SmFeCo3B (P6/mmm)

The starting structure is that of YFeCo3B (P6/mmm), with Y replaced by Sm.

Method
VASP relaxed the atoms and the lattice in PBE, with PBE PAW potentials (B, Fe_pv, Co, Sm_3), a 520 eV cutoff, Gaussian smearing of 0.1 eV and 6×6×4 k-points along the computed cell's own vectors. The spins are collinear and spin–orbit coupling is left out, so no moment has an orbital part. An atom's moment is the part within a sphere round it, so the atoms' moments needn't add up to the cell's. In a test, such moments on V to Ni lay typically 0.2 to 0.4 μB from measured ordered moments. In a test, a search of spin orders like the one below ended with antiparallel spins for three in four known antiferromagnets, and with parallel ones for seven in eight ferromagnets.

Computing times, on virtual CPUs of a shared Intel Xeon server
Method | k-points | Work | Runs | Total CPU time
PBE (VASP) | 6×6×4 | 1 cell of 12 atoms, relaxed | 6 | 7.1 h
A total includes any relaxation, mostly from another method's geometry, and further runs for band edges, spin states, other properties or references, whose cells and meshes can differ.

The 4f electrons of Sm are frozen in the core, as in Sm³⁺, so no computed moment includes theirs. By Hund's rules the free ion has 0.71 μB, from spin and orbit together, and a crystal's field can lower that. The PBE formation energy is against the pure elements, each relaxed by the same method, and has no fitted corrections. In a test on known compounds, such values lay typically 0.05 eV per atom from measured enthalpies, and over 0.18 in one case of ten. It doesn't show whether the crystal is stable against other compounds.

Structure
The crystal is hexagonal, P6/mmm (No. 191), with a = 5.098 Å, c = 6.798 Å. These and the sites are of the conventional cell, and the computed one has 12 atoms.

Element | Site | Position | Spin moment in PBE, without the 4f electrons of Sm (μB)
B | 2d | 1/3, 2/3, 1/2 | −0.04
Fe | 2c | 1/3, 2/3, 0 | 2.65
Co | 6i | 0, 1/2, 0.2890 | 0.74
Sm | 1a | 0, 0, 0 | −0.14
Sm | 1b | 0, 0, 1/2 | −0.16

Results
Property | Method and value
Net spin moment of the 12-atom cell, without the 4f electrons of Sm | PBE gives 8.97 μB
Formation energy | PBE gives −0.277 eV/atom
Volume | PBE gives 12.75 Å³ per atom

In PBE the state given has parallel spins, and no gap or one of under 0.1 eV. Its spins started with sizes of 3 μB on Fe and 2.5 μB on Co. The crystal was first relaxed from a start with parallel spins, and two other patterns of signs were then tried at that geometry. The first state is the one given. The nearest other had antiparallel spins that cancel, and lay 19 meV per atom of Co or Fe above it. An order that wasn't tried may lie lower. The relaxation kept the symmetry of the atoms and their starting spins. Any distortions of under 0.02 Å were then averaged out.